Relaxed structures: MgZnSnGeO6

In MgZnSnGeO6, one Mg atom in 4 was replaced by Ag, Cd or In. All runs used one cell of 40 atoms, in which the atoms and the lattice relaxed.

Ag substituting for Mg in MgZnSnGeO6 (R3), 1 in 4, spin-polarized, relaxed in PBEsol (VASP):
{"group": "R3", "cell": {"a": 10.34, "c": 13.985}, "sites": [["Ag", "3a", 0, 0, 0.3611], ["Ge", "3a", 0, 0, 0.8468], ["Ge", "9b", 0.0002, 0.5008, 0.8465], ["Mg", "9b", 0.1665, 0.8329, 0.6922], ["O", "9b", 0.0007, 0.3547, 0.7548], ["O", "9b", 0.0019, 0.1846, 0.5798], ["O", "9b", 0.002, 0.6867, 0.5831], ["O", "9b", 0.0045, 0.8576, 0.7572], ["O", "9b", 0.0133, 0.169, 0.2438], ["O", "9b", 0.0185, 0.8315, 0.09], ["O", "9b", 0.1558, 0.6897, 0.0891], ["O", "9b", 0.168, 0.0204, 0.9159], ["Sn", "3a", 0, 0, 0.1496], ["Sn", "9b", 0.1672, 0.3362, 0.4827], ["Zn", "3a", 0, 0, 0.634], ["Zn", "9b", 0.0032, 0.5026, 0.6343]]}

Cd substituting for Mg in MgZnSnGeO6 (R3), 1 in 4, relaxed in PBEsol (VASP):
{"group": "R3", "cell": {"a": 10.347, "c": 14.006}, "sites": [["Cd", "3a", 0, 0, 0.3649], ["Ge", "3a", 0, 0, 0.8467], ["Ge", "9b", 0.0013, 0.5016, 0.8462], ["Mg", "9b", 0.1665, 0.8329, 0.6925], ["O", "9b", 0.0014, 0.1842, 0.5794], ["O", "9b", 0.0023, 0.6865, 0.583], ["O", "9b", 0.0048, 0.858, 0.7574], ["O", "9b", 0.0143, 0.1682, 0.2439], ["O", "9b", 0.0184, 0.8318, 0.0896], ["O", "9b", 0.0213, 0.3335, 0.0878], ["O", "9b", 0.1538, 0.6891, 0.0893], ["O", "9b", 0.1677, 0.0203, 0.9159], ["Sn", "3a", 0, 0, 0.1485], ["Sn", "9b", 0.1676, 0.3369, 0.4832], ["Zn", "3a", 0, 0, 0.6345], ["Zn", "9b", 0.0033, 0.5025, 0.6336]]}

In substituting for Mg in MgZnSnGeO6 (R3), 1 in 4, relaxed in PBEsol (VASP):
{"group": "R3", "cell": {"a": 10.381, "c": 14.002}, "sites": [["Ge", "3a", 0, 0, 0.847], ["Ge", "9b", 0.0007, 0.4998, 0.8477], ["In", "3a", 0, 0, 0.3574], ["Mg", "9b", 0.002, 0.5004, 0.3589], ["O", "9b", 0.0011, 0.6869, 0.5822], ["O", "9b", 0.0018, 0.1858, 0.5813], ["O", "9b", 0.002, 0.3563, 0.7563], ["O", "9b", 0.0051, 0.8581, 0.7578], ["O", "9b", 0.0121, 0.163, 0.2453], ["O", "9b", 0.02, 0.8284, 0.0886], ["O", "9b", 0.1626, 0.6879, 0.0894], ["O", "9b", 0.1678, 0.0215, 0.9168], ["Sn", "3a", 0, 0, 0.1408], ["Sn", "9b", 0.1675, 0.3369, 0.483], ["Zn", "3a", 0, 0, 0.6348], ["Zn", "9b", 0.0074, 0.5056, 0.6327]]}
